Crystal record: Bi3SbSe6 (Pm)

Bi3SbSe6 was derived from Bi2Se3 (R-3m) by replacing 25% of the Bi by Sb in an ordered pattern.

Structure relaxed by r2SCAN+D3(BJ) in our DFT code. Also run on that structure: the hybrid HSE06+D3(BJ) (VASP). Relaxed separately: rVV10 (our DFT code).

Computing times, on virtual CPUs of a shared AMD EPYC server
Method | k-points | One run
r2SCAN+D3(BJ) (our DFT code) | 6×4×3 | 1.8 min on 1 CPU
rVV10 (our DFT code) | 6×4×3 | 79 s on 1 CPU
SCAN+rVV10 (VASP) | 6×4×3 | not given
HSE06+D3(BJ) (VASP) | 3×2×2 | not given
One run is the wall time to compute the 10-atom cell from scratch, at fixed geometry with those k-points, plus any analysis of its bands, orbitals and charges, which differs between methods.

Spin-orbit coupling is left out of the properties listed below, though the crystal holds Bi and Sb.

data_Bi3SbSe6
_symmetry_space_group_name_H-M 'Pm'
_symmetry_Int_Tables_number 6
_cell_length_a 7.136
_cell_length_b 4.111
_cell_length_c 10.037
_cell_angle_alpha 90
_cell_angle_beta 103.69
_cell_angle_gamma 90
loop_
_atom_site_label
_atom_site_fract_x
_atom_site_fract_y
_atom_site_fract_z
Se1 0.9983 0 0.9961
Se2 0.5016 0.5 0.999
Se3 0.7849 0 0.3557
Se4 0.2868 0.5 0.3595
Se5 0.7267 0.5 0.6453
Se6 0.2049 0 0.6463
Sb1 0.095 0.5 0.7973
Bi1 0.6045 0 0.8075
Bi2 0.4011 0 0.2015
Bi3 0.8964 0.5 0.1918

At 0 K, r2SCAN+D3(BJ) finds no imaginary vibration at the zone centre.

Band gap (eV): r2SCAN+D3(BJ) gives 0.52, HSE06+D3(BJ) gives 0.72, rVV10 gives 0.05
Formation energy (eV/atom): r2SCAN+D3(BJ) gives −0.397, rVV10 gives −0.350
Volume per atom (Å³): r2SCAN+D3(BJ) gives 28.61, rVV10 gives 29.58
Bulk modulus (GPa): rVV10 gives 37

In r2SCAN+D3(BJ) the gap is direct in this ordered cell; the valence edge is mainly Se p; the conduction edge is mainly Bi p, Sb p and Se s.

The measured lattice constant c is 28.669 Å (Devidas et al., 2016; on samples of about this composition whose sites are disordered), while r2SCAN+D3(BJ) gives 10.037 Å for the parent's cell size.